Computed properties of PrMnO2S (P4/mmm)

This crystal was derived from LaTiO2S (P4/mmm; itself made from LaTiO3 by substitution) by replacing La by Pr, then replacing Ti by Mn.

The geometry is from PBE (VASP, 520 eV cutoff) under symmetry constraints. Values from the machine-learned potential PET-OMat-S follow a separate relaxation.

Computing times, on virtual CPUs of a shared server
Method | k-points | One run
PBE (VASP) | 10×10×8 | 7 min on 2 CPUs
PET-OMat-S | n/a | under 1 s on 1 CPU
One run is the wall time to compute the 5-atom cell from scratch, at fixed geometry with those k-points, plus any analysis of its bands, orbitals and charges, which differs between methods.

A machine-learned potential finds that this structure, once disturbed, distorts and gains at least 313 meV per atom. The density of states is a broadened average over interpolated bands, and can be 20% or more from the value at the Fermi level itself. The formation energy's elemental references include antiferromagnetic fcc Mn and the S8 molecule. PBE: Without U the 4f levels lie too near the Fermi level. The spins were started parallel, and another order may lie lower.

Property | PBE | PET-OMat-S
Formation energy (eV/atom) | −1.861 | n/a
Spin moment per atom (μB) | 1.18 | n/a
Volume per atom (Å³) | 14.47 | 15.14
Bulk modulus (GPa) | n/a | 120
Density of states at E_F (states/eV per atom) | 1.99 | n/a

It has no band gap in PBE, and the states at the Fermi level are mainly Pr f. With 13×13×11 k-points in place of 10×10×8, PBE gives a density of states at E_F of 1.68 states/eV per atom.

At 0 K, PET-OMat-S finds it unstable, with imaginary vibration at the zone centre (down to 200i cm⁻¹).

data_PrMnO2S
_symmetry_space_group_name_H-M 'P4/mmm'
_symmetry_Int_Tables_number 123
_cell_length_a 3.975
_cell_length_b 3.975
_cell_length_c 4.578
_cell_angle_alpha 90
_cell_angle_beta 90
_cell_angle_gamma 90
loop_
_atom_site_label
_atom_site_fract_x
_atom_site_fract_y
_atom_site_fract_z
O1 0 0.5 0.5
S1 0.5 0.5 0
Mn1 0.5 0.5 0.5
Pr1 0 0 0